Computed properties of YTlGeBr6 (P312)

The starting structure is a calculated one from the Alexandria database (agm005074671).

The geometry is from r2SCAN (our DFT code, 500 eV cutoff) under symmetry constraints. Values from the hybrid HSE06 (VASP) and PBEsol (our DFT code) follow a separate relaxation.

Computing times, on virtual CPUs of a shared AMD EPYC server
Method | k-points | One run
r2SCAN (our DFT code) | 5×5×4 | 63 s on 1 CPU
PBEsol (our DFT code) | 5×5×4 | 29 s on 1 CPU
r2SCAN+SOC (our DFT code) | 5×5×4 | 79 s on 2 CPUs
mBEEF (VASP) | 5×5×4 | not given
SOGGA11-X (VASP) | 3×3×3 | not given
HSE06 (VASP) | 3×3×3 | not given
One run is the wall time to compute the 9-atom cell from scratch, at fixed geometry with those k-points, plus any analysis of its bands, orbitals and charges, which differs between methods. Semilocal runs correct the energies, forces and stresses of SOGGA11-X (VASP) and HSE06 (VASP) for a coarse k-mesh, and a single run's time leaves them out.

Spin-orbit coupling is left out of the properties listed below, though the crystal holds Tl. The formation energy's elemental references include the Br2 molecule. The HSE06 k-mesh is coarse, which can put its gap about 0.05 eV off.

The crystal is trigonal (P312). Its primitive cell in extended XYZ format, in Å:
9
Lattice="7.26 0 0 -3.63 6.2874 0 0 0 7.136" pbc="T T T"
Ge 3.63 2.096 3.568
Br -1.338 2.324 1.959
Br 2.286 3.967 1.959
Br -0.949 6.284 1.959
Br 0.949 6.284 5.177
Br 1.338 2.324 5.177
Br -2.286 3.967 5.177
Y 0 4.192 3.568
Tl 0 0 0

Band gap (eV): r2SCAN gives 3.53, HSE06 gives 4.10, PBEsol gives 3.08
Formation energy (eV/atom): r2SCAN gives −1.496, HSE06 gives −1.414, PBEsol gives −1.357
Volume per atom (Å³): r2SCAN gives 36.19, HSE06 gives 37.42, PBEsol gives 34.71
Bulk modulus (GPa): PBEsol gives 16
Harmonic-mean electron mass (m_e): r2SCAN gives 1.011, HSE06 gives 1.765, PBEsol gives 0.888

In r2SCAN the gap is indirect; the valence edge is mainly Br p. SOGGA11-X typically makes a semiconductor's gap 1.6 eV too wide. The hybrid SOGGA11-X in the program VASP disagrees on the band gap, giving 5.69 eV.

At 0 K, r2SCAN finds a vibration that is very soft or unstable, though local-orbital LDA in the program CP2K finds no imaginary vibration at the zone centre.